Relaxed structures: Pb2SrIrO6

Hydrostatic pressure was applied to Pb2SrIrO6. The atoms and the lattice relaxed at each pressure.

Pb2SrIrO6 (Fm-3m), unstable to distortion according to a learned potential, relaxed in PBEsol (GPAW):
{"group": "Fm-3m", "cell": {"a": 8.409}, "sites": [["Ir", "4b", 0, 0, 0.5], ["O", "24e", 0, 0, 0.2758], ["Pb", "8c", 0.25, 0.25, 0.25], ["Sr", "4a", 0, 0, 0]]}

Pb2SrIrO6 (Fm-3m), at 3 GPa, relaxed in PBEsol (GPAW):
{"group": "Fm-3m", "cell": {"a": 8.342}, "sites": [["Ir", "4b", 0, 0, 0.5], ["O", "24e", 0, 0, 0.275], ["Pb", "8c", 0.25, 0.25, 0.25], ["Sr", "4a", 0, 0, 0]]}

Pb2SrIrO6 (Fm-3m), at 6 GPa, relaxed in PBEsol (GPAW):
{"group": "Fm-3m", "cell": {"a": 8.284}, "sites": [["Ir", "4b", 0, 0, 0.5], ["O", "24e", 0, 0, 0.2743], ["Pb", "8c", 0.25, 0.25, 0.25], ["Sr", "4a", 0, 0, 0]]}

Pb2SrIrO6 (Fm-3m), at 9 GPa, relaxed in PBEsol (GPAW):
{"group": "Fm-3m", "cell": {"a": 8.23}, "sites": [["Ir", "4b", 0, 0, 0.5], ["O", "24e", 0, 0, 0.2736], ["Pb", "8c", 0.25, 0.25, 0.25], ["Sr", "4a", 0, 0, 0]]}

Pb2SrIrO6 (Fm-3m), at 12 GPa, relaxed in PBEsol (GPAW):
{"group": "Fm-3m", "cell": {"a": 8.182}, "sites": [["Ir", "4b", 0, 0, 0.5], ["O", "24e", 0, 0, 0.2731], ["Pb", "8c", 0.25, 0.25, 0.25], ["Sr", "4a", 0, 0, 0]]}
